Computed properties of Au6GaAlCl12 (R-3m)

This crystal was modelled from Ag6GaAlF12 (R-3m; itself made from Ag3AlF6 by substitution) by replacing Ag by Au, then replacing F by Cl.

Structure relaxed by PBEsol in the program VASP. Relaxed separately: the machine-learned potential SevenNet-l3i5.

Computing times, on virtual CPUs of a shared server
Method | k-points | One run
PBEsol (VASP) | 5×5×5 | 3 min on 12 CPUs
SevenNet-l3i5 | n/a | under 1 s on 1 CPU
One run is the wall time to compute the 20-atom cell from scratch, at fixed geometry with those k-points, plus any analysis of its bands, orbitals and charges, which differs between methods.

The cell's proportions changed by 27% as it relaxed. A machine-learned potential finds that this structure, once disturbed, distorts and gains at least 396 meV per atom. The density of states is a broadened average over interpolated bands, and can be 20% or more from the value at the Fermi level itself. The orbitals' densities at the program's own Fermi level add up to more than the PBEsol density of states. Two such values in three are over 10% too low, and some by half.

data_Au6GaAlCl12
_symmetry_space_group_name_H-M 'R-3m'
_symmetry_Int_Tables_number 166
_cell_length_a 8.232
_cell_length_b 8.232
_cell_length_c 23.355
_cell_angle_alpha 90
_cell_angle_beta 90
_cell_angle_gamma 120
loop_
_atom_site_label
_atom_site_fract_x
_atom_site_fract_y
_atom_site_fract_z
Cl1 0.0645 0.5322 0.1071
Cl2 0.263 0.1315 0.0579
Al1 0 0 0
Ga1 0 0 0.5
Au1 0 0 0.3644
Au2 0 0 0.1351
Au3 0 0 0.2495

Property | PBEsol | SevenNet-l3i5
Formation energy (eV/atom) | −0.205 | −0.425
Volume per atom (Å³) | 22.84 | 27.23
Density of states within 0.4 eV of E_F (states/eV per atom) | 0.29 | n/a

It has no band gap in PBEsol, and the states at the Fermi level are mainly Cl p and Au d.

At 0 K, SevenNet-l3i5 finds a vibration that is very soft or unstable.